Relaxed structures: InAl2N3

In InAl2N3, one Al atom in 8 (site 2 of 2) was replaced by Si, Cd or Sn. All runs used one cell of 24 atoms, in which the atoms and the lattice relaxed.

InAl2N3 (R3), relaxed in r2SCAN (our DFT code):
{"group": "R3", "cell": {"a": 5.622, "c": 15.802}, "sites": [["Al", "3a", 0, 0, 0.4993], ["Al", "9b", 0.0024, 0.6603, 0.0011], ["In", "3a", 0, 0, 0.1624], ["In", "3a", 0, 0, 0.8381], ["N", "3a", 0, 0, 0.2983], ["N", "3a", 0, 0, 0.6249], ["N", "3a", 0, 0, 0.9744], ["N", "9b", 0.008, 0.7009, 0.4531]]}

InAl2N3 (R3), relaxed in PBEsol (our DFT code):
{"group": "R3", "cell": {"a": 5.622, "c": 15.808}, "sites": [["Al", "3a", 0, 0, 0.5004], ["Al", "9b", 0.0083, 0.673, 0.3324], ["In", "3a", 0, 0, 0.1619], ["In", "3a", 0, 0, 0.8373], ["N", "3a", 0, 0, 0.0259], ["N", "3a", 0, 0, 0.3752], ["N", "3a", 0, 0, 0.7016], ["N", "9b", 0.0334, 0.6743, 0.2135]]}

InAl2N3 (R3), relaxed in vdW-DF3-opt1 (Quantum ESPRESSO):
{"group": "R3", "cell": {"a": 5.628, "c": 15.854}, "sites": [["Al", "3a", 0, 0, 0.5004], ["Al", "9b", 0.0082, 0.673, 0.3323], ["In", "3a", 0, 0, 0.1618], ["In", "3a", 0, 0, 0.8371], ["N", "3a", 0, 0, 0.0259], ["N", "3a", 0, 0, 0.3753], ["N", "3a", 0, 0, 0.7016], ["N", "9b", 0.0334, 0.6743, 0.2136]]}

InAl2N3 (R3), relaxed in r2SCAN+D3(BJ)-ATM (our DFT code):
{"group": "R3", "cell": {"a": 5.609, "c": 15.766}, "sites": [["Al", "3a", 0, 0, 0.5007], ["Al", "9b", 0.0089, 0.6732, 0.3322], ["In", "3a", 0, 0, 0.1617], ["In", "3a", 0, 0, 0.8377], ["N", "3a", 0, 0, 0.0254], ["N", "3a", 0, 0, 0.3752], ["N", "3a", 0, 0, 0.7017], ["N", "9b", 0.0344, 0.6749, 0.2136]]}

InAl2N3 (R3), relaxed in HSE06 (VASP):
{"group": "R3", "cell": {"a": 5.614, "c": 15.763}, "sites": [["Al", "3a", 0, 0, 0.4992], ["Al", "9b", 0.0026, 0.6604, 0.0012], ["In", "3a", 0, 0, 0.1624], ["In", "3a", 0, 0, 0.8379], ["N", "3a", 0, 0, 0.2982], ["N", "3a", 0, 0, 0.6249], ["N", "3a", 0, 0, 0.974], ["N", "9b", 0.0077, 0.7002, 0.4533]]}

Si substituting for Al (site 2 of 2) in InAl2N3 (R3), 1 in 8, relaxed in r2SCAN (our DFT code):
24
Lattice="2.8135 4.8731 0 5.6269 0 0 2.8135 1.6244 -10.5192" pbc="T T T"
Al 9.37 3.295 -10.513
Al 6.609 4.857 -10.513
Al 9.342 6.467 -10.513
N 6.427 1.507 -8.648
N 3.719 3.426 -8.648
N 6.735 4.812 -8.648
In 2.813 1.624 -7.989
Al 8.44 4.873 -7.918
In 5.627 3.249 -7.777
N 8.44 4.873 -5.884
N 2.813 1.624 -5.821
N 5.627 3.249 -5.575
Al 6.617 1.589 -5.241
Al 3.695 3.221 -5.241
Al 6.569 4.936 -5.241
N 6.836 1.571 -3.33
N 3.569 3.04 -3.33
N 6.476 5.135 -3.33
In 5.627 3.249 -2.709
Si 2.813 1.624 -2.647
In 8.44 4.873 -2.536
N 2.813 1.624 -0.803
N 5.627 3.249 -0.562
N 8.44 4.873 -0.384

Si substituting for Al (site 2 of 2) in InAl2N3 (R3), 1 in 8, relaxed in PBEsol (our DFT code):
24
Lattice="2.8126 4.8716 0 5.6252 0 0 2.8126 1.6239 -10.5228" pbc="T T T"
Al 9.37 3.291 -10.52
Al 6.603 4.854 -10.52
Al 9.34 6.469 -10.52
N 6.429 1.51 -8.649
N 3.718 3.421 -8.649
N 6.729 4.813 -8.649
In 2.813 1.624 -7.984
Al 8.438 4.872 -7.914
In 5.625 3.248 -7.779
N 8.438 4.872 -5.889
N 2.813 1.624 -5.823
N 5.625 3.248 -5.582
Al 6.612 1.589 -5.247
Al 3.696 3.223 -5.247
Al 6.569 4.931 -5.247
N 6.829 1.572 -3.33
N 3.572 3.043 -3.33
N 6.475 5.128 -3.33
In 5.625 3.248 -2.704
Si 2.813 1.624 -2.643
In 8.438 4.872 -2.538
N 2.813 1.624 -0.802
N 5.625 3.248 -0.562
N 8.438 4.872 -0.391

Si substituting for Al (site 2 of 2) in InAl2N3 (R3), 1 in 8, relaxed in vdW-DF3-opt1 (Quantum ESPRESSO):
24
Lattice="2.8158 4.877 0 5.6315 0 0 2.8158 1.6257 -10.5564" pbc="T T T"
Al 9.381 3.294 -10.551
Al 6.61 4.859 -10.551
Al 9.351 6.477 -10.551
N 6.436 1.511 -8.677
N 3.722 3.425 -8.677
N 6.736 4.818 -8.677
In 2.816 1.626 -8.007
Al 8.447 4.877 -7.938
In 5.632 3.251 -7.804
N 8.447 4.877 -5.91
N 2.816 1.626 -5.842
N 5.632 3.251 -5.604
Al 6.618 1.591 -5.263
Al 3.701 3.227 -5.263
Al 6.576 4.936 -5.263
N 6.835 1.574 -3.345
N 3.577 3.048 -3.345
N 6.482 5.132 -3.345
Si 2.816 1.626 -2.654
In 5.632 3.251 -2.707
In 8.447 4.877 -2.544
N 2.816 1.626 -0.803
N 5.632 3.251 -0.562
N 8.447 4.877 -0.392

Si substituting for Al (site 2 of 2) in InAl2N3 (R3), 1 in 8, relaxed in r2SCAN+D3(BJ)-ATM (our DFT code):
24
Lattice="2.8069 4.8616 0 5.6137 0 0 2.8069 1.6205 -10.4944" pbc="T T T"
Al 9.349 3.288 -10.489
Al 6.593 4.844 -10.489
Al 9.319 6.453 -10.489
N 6.411 1.504 -8.628
N 3.711 3.419 -8.628
N 6.719 4.8 -8.628
In 2.807 1.621 -7.971
Al 8.421 4.862 -7.897
In 5.614 3.241 -7.755
N 8.421 4.862 -5.871
N 2.807 1.621 -5.809
N 5.614 3.241 -5.559
Al 6.601 1.585 -5.229
Al 3.686 3.214 -5.229
Al 6.554 4.924 -5.229
N 6.82 1.565 -3.323
N 3.56 3.034 -3.323
N 6.462 5.123 -3.323
In 5.614 3.241 -2.705
Si 2.807 1.621 -2.641
In 8.421 4.862 -2.528
N 2.807 1.621 -0.801
N 5.614 3.241 -0.562
N 8.421 4.862 -0.381

Si substituting for Al (site 2 of 2) in InAl2N3 (R3), 1 in 8, relaxed in HSE06 (VASP):
24
Lattice="2.8096 4.8663 0 5.6192 0 0 2.8096 1.6221 -10.4947" pbc="T T T"
Al 9.357 3.29 -10.489
Al 6.6 4.851 -10.489
Al 9.33 6.458 -10.489
N 6.422 1.508 -8.624
N 3.714 3.417 -8.624
N 6.722 4.808 -8.624
In 2.81 1.622 -7.968
Al 8.429 4.866 -7.9
In 5.619 3.244 -7.763
N 8.429 4.866 -5.869
N 2.81 1.622 -5.81
N 5.619 3.244 -5.572
Al 6.608 1.588 -5.229
Al 3.69 3.216 -5.229
Al 6.559 4.929 -5.229
N 6.824 1.571 -3.318
N 3.568 3.037 -3.318
N 6.466 5.124 -3.318
In 5.619 3.244 -2.701
Si 2.81 1.622 -2.64
In 8.429 4.866 -2.535
N 2.81 1.622 -0.802
N 5.619 3.244 -0.562
N 8.429 4.866 -0.392

Cd substituting for Al (site 2 of 2) in InAl2N3 (R3), 1 in 8, spin-polarized, relaxed in r2SCAN (our DFT code):
24
Lattice="2.8204 4.8851 0 5.6408 0 0 2.8204 1.6284 -10.8429" pbc="T T T"
Al 9.397 3.292 -10.744
Al 6.613 4.871 -10.744
Al 9.373 6.492 -10.744
N 6.5 1.47 -8.874
N 3.664 3.406 -8.874
N 6.759 4.894 -8.874
In 2.82 1.628 -8.122
In 5.641 3.257 -8.143
Al 8.461 4.885 -8.138
N 8.461 4.885 -6.181
N 2.82 1.628 -5.969
N 5.641 3.257 -5.98
Al 6.571 1.607 -5.486
Al 3.746 3.276 -5.486
Al 6.605 4.888 -5.486
N 6.545 1.593 -3.614
N 3.748 3.306 -3.614
N 6.63 4.872 -3.614
In 5.641 3.257 -2.718
Cd 2.82 1.628 -2.58
In 8.461 4.885 -2.6
N 5.641 3.257 -0.548
N 2.82 1.628 -0.355
N 8.461 4.885 -0.432

Cd substituting for Al (site 2 of 2) in InAl2N3 (R3), 1 in 8, spin-polarized, relaxed in PBEsol (our DFT code):
24
Lattice="2.8188 4.8824 0 5.6377 0 0 2.8188 1.6275 -10.8331" pbc="T T T"
Al 9.392 3.288 -10.742
Al 6.608 4.869 -10.742
Al 9.369 6.49 -10.742
N 6.497 1.473 -8.866
N 3.664 3.402 -8.866
N 6.752 4.89 -8.866
In 2.819 1.627 -8.114
In 5.638 3.255 -8.132
Al 8.457 4.882 -8.126
N 8.457 4.882 -6.171
N 2.819 1.627 -5.965
N 5.638 3.255 -5.972
Al 6.568 1.605 -5.48
Al 3.744 3.274 -5.48
Al 6.601 4.886 -5.48
N 6.549 1.593 -3.604
N 3.743 3.297 -3.604
N 6.621 4.875 -3.604
In 5.638 3.255 -2.712
Cd 2.819 1.627 -2.575
In 8.457 4.882 -2.597
N 5.638 3.255 -0.551
N 2.819 1.627 -0.366
N 8.457 4.882 -0.437

Cd substituting for Al (site 2 of 2) in InAl2N3 (R3), 1 in 8, spin-polarized, relaxed in r2SCAN+D3(BJ)-ATM (our DFT code):
24
Lattice="2.8133 4.8728 0 5.6266 0 0 2.8133 1.6243 -10.8212" pbc="T T T"
Al 9.373 3.283 -10.723
Al 6.597 4.859 -10.723
Al 9.35 6.475 -10.723
N 6.483 1.466 -8.857
N 3.654 3.398 -8.857
N 6.742 4.882 -8.857
In 2.813 1.624 -8.105
In 5.627 3.249 -8.126
Al 8.44 4.873 -8.121
N 8.44 4.873 -6.169
N 2.813 1.624 -5.957
N 5.627 3.249 -5.967
Al 6.555 1.602 -5.476
Al 3.737 3.268 -5.476
Al 6.588 4.876 -5.476
N 6.53 1.588 -3.608
N 3.737 3.297 -3.608
N 6.613 4.861 -3.608
In 5.627 3.249 -2.713
Cd 2.813 1.624 -2.573
In 8.44 4.873 -2.592
N 5.627 3.249 -0.548
N 2.813 1.624 -0.354
N 8.44 4.873 -0.43

Sn substituting for Al (site 2 of 2) in InAl2N3 (R3), 1 in 8, spin-polarized, relaxed in r2SCAN (our DFT code):
24
Lattice="2.8338 4.9083 0 5.6676 0 0 2.8338 1.6361 -10.8118" pbc="T T T"
Al 9.42 3.308 -10.71
Al 6.656 4.913 -10.71
Al 9.428 6.504 -10.71
N 6.52 1.482 -8.84
N 3.691 3.429 -8.84
N 6.791 4.905 -8.84
In 2.834 1.636 -8.118
In 5.668 3.272 -8.104
Al 8.501 4.908 -8.112
N 8.501 4.908 -6.143
N 2.834 1.636 -5.954
N 5.668 3.272 -5.933
Al 6.608 1.615 -5.471
Al 3.762 3.286 -5.471
Al 6.633 4.915 -5.471
N 6.641 1.604 -3.581
N 3.737 3.263 -3.581
N 6.625 4.949 -3.581
Sn 2.834 1.636 -2.692
In 5.668 3.272 -2.708
In 8.501 4.908 -2.599
N 5.668 3.272 -0.525
N 2.834 1.636 -0.432
N 8.501 4.908 -0.399

Sn substituting for Al (site 2 of 2) in InAl2N3 (R3), 1 in 8, spin-polarized, relaxed in PBEsol (our DFT code):
24
Lattice="2.8356 4.9113 0 5.6711 0 0 2.8356 1.6371 -10.7933" pbc="T T T"
Al 9.426 3.308 -10.7
Al 6.659 4.917 -10.7
Al 9.436 6.509 -10.7
N 6.524 1.488 -8.825
N 3.698 3.428 -8.825
N 6.791 4.906 -8.825
In 2.836 1.637 -8.104
In 5.671 3.274 -8.085
Al 8.507 4.911 -8.094
N 8.507 4.911 -6.127
N 2.836 1.637 -5.941
N 5.671 3.274 -5.917
Al 6.612 1.615 -5.463
Al 3.764 3.289 -5.463
Al 6.637 4.919 -5.463
N 6.645 1.606 -3.566
N 3.739 3.265 -3.566
N 6.629 4.952 -3.566
Sn 2.836 1.637 -2.682
In 5.671 3.274 -2.701
In 8.507 4.911 -2.592
N 2.836 1.637 -0.457
N 5.671 3.274 -0.528
N 8.507 4.911 -0.403

Sn substituting for Al (site 2 of 2) in InAl2N3 (R3), 1 in 8, spin-polarized, relaxed in r2SCAN+D3(BJ)-ATM (our DFT code):
24
Lattice="2.8269 4.8964 0 5.6539 0 0 2.8269 1.6321 -10.7883" pbc="T T T"
Al 9.398 3.299 -10.688
Al 6.639 4.901 -10.688
Al 9.405 6.489 -10.688
N 6.504 1.479 -8.821
N 3.682 3.421 -8.821
N 6.775 4.893 -8.821
In 2.827 1.632 -8.099
In 5.654 3.264 -8.086
Al 8.481 4.896 -8.092
N 8.481 4.896 -6.13
N 2.827 1.632 -5.941
N 5.654 3.264 -5.92
Al 6.592 1.611 -5.46
Al 3.753 3.279 -5.46
Al 6.617 4.903 -5.46
N 6.624 1.6 -3.575
N 3.727 3.256 -3.575
N 6.61 4.937 -3.575
Sn 2.827 1.632 -2.684
In 5.654 3.264 -2.702
In 8.481 4.896 -2.591
N 5.654 3.264 -0.524
N 2.827 1.632 -0.43
N 8.481 4.896 -0.397

Sn substituting for Al (site 2 of 2) in InAl2N3 (R3), 1 in 8, spin-polarized, relaxed in HSE06 (VASP):
24
Lattice="2.8313 4.9039 0 5.6626 0 0 2.8313 1.6346 -10.7711" pbc="T T T"
Al 9.411 3.305 -10.672
Al 6.651 4.909 -10.672
Al 9.42 6.498 -10.672
N 6.515 1.485 -8.803
N 3.691 3.423 -8.803
N 6.782 4.9 -8.803
In 2.831 1.635 -8.09
In 5.663 3.269 -8.075
Al 8.494 4.904 -8.082
N 8.494 4.904 -6.116
N 2.831 1.635 -5.934
N 5.663 3.269 -5.913
Al 6.603 1.614 -5.449
Al 3.759 3.282 -5.449
Al 6.626 4.911 -5.449
N 6.639 1.604 -3.558
N 3.732 3.256 -3.558
N 6.617 4.947 -3.558
Sn 2.831 1.635 -2.683
In 5.663 3.269 -2.7
In 8.494 4.904 -2.592
N 5.663 3.269 -0.527
N 2.831 1.635 -0.447
N 8.494 4.904 -0.403
